Relaxed structures: Al2BP3

A uniaxial stress strained Al2BP3 along [100]. Positive strain is tensile. Indices refer to the conventional cell of the ordered crystal (I-4m2). On the cubic axes of the simpler crystal in which B and Al aren't told apart, [100] is of the type <110>. The atoms and the rest of the lattice relaxed, so that the only stress is the imposed one.

Al2BP3 (I-4m2), -1% uniaxial strain along [100], relaxed in PBEsol (Quantum ESPRESSO):
{"group": "Imm2", "cell": {"a": 3.559, "b": 3.597, "c": 16.064}, "sites": [["Al", "2a", 0, 0, 0.1594], ["Al", "2a", 0, 0, 0.8412], ["B", "2a", 0, 0, 0.5], ["P", "2b", 0, 0.5, 0.2497], ["P", "2b", 0, 0.5, 0.5662], ["P", "2b", 0, 0.5, 0.9335]]}

Al2BP3 (I-4m2), -0.5% uniaxial strain along [100], relaxed in PBEsol (Quantum ESPRESSO):
{"group": "Imm2", "cell": {"a": 3.577, "b": 3.596, "c": 16.037}, "sites": [["Al", "2b", 0, 0.5, 0.1592], ["Al", "2b", 0, 0.5, 0.841], ["B", "2b", 0, 0.5, 0.5], ["P", "2a", 0, 0, 0.2499], ["P", "2a", 0, 0, 0.5663], ["P", "2a", 0, 0, 0.9335]]}

Al2BP3 (I-4m2), +0.5% uniaxial strain along [100], relaxed in PBEsol (Quantum ESPRESSO):
{"group": "Imm2", "cell": {"a": 3.594, "b": 3.613, "c": 15.981}, "sites": [["Al", "2b", 0, 0.5, 0.1593], ["Al", "2b", 0, 0.5, 0.841], ["B", "2b", 0, 0.5, 0.5], ["P", "2a", 0, 0, 0.2499], ["P", "2a", 0, 0, 0.5664], ["P", "2a", 0, 0, 0.9334]]}

Al2BP3 (I-4m2), +1% uniaxial strain along [100], relaxed in PBEsol (Quantum ESPRESSO):
{"group": "Imm2", "cell": {"a": 3.592, "b": 3.631, "c": 15.953}, "sites": [["Al", "2b", 0, 0.5, 0.1594], ["Al", "2b", 0, 0.5, 0.8411], ["B", "2b", 0, 0.5, 0.5], ["P", "2a", 0, 0, 0.2497], ["P", "2a", 0, 0, 0.5664], ["P", "2a", 0, 0, 0.9333]]}

Al2BP3 (I-4m2), +1% uniaxial strain along [100], other dimensions held, relaxed in PBEsol (Quantum ESPRESSO):
{"group": "Imm2", "cell": {"a": 3.595, "b": 3.631, "c": 16.009}, "sites": [["Al", "2a", 0, 0, 0.1594], ["Al", "2a", 0, 0, 0.8411], ["B", "2a", 0, 0, 0.5], ["P", "2b", 0, 0.5, 0.2498], ["P", "2b", 0, 0.5, 0.5664], ["P", "2b", 0, 0.5, 0.9333]]}
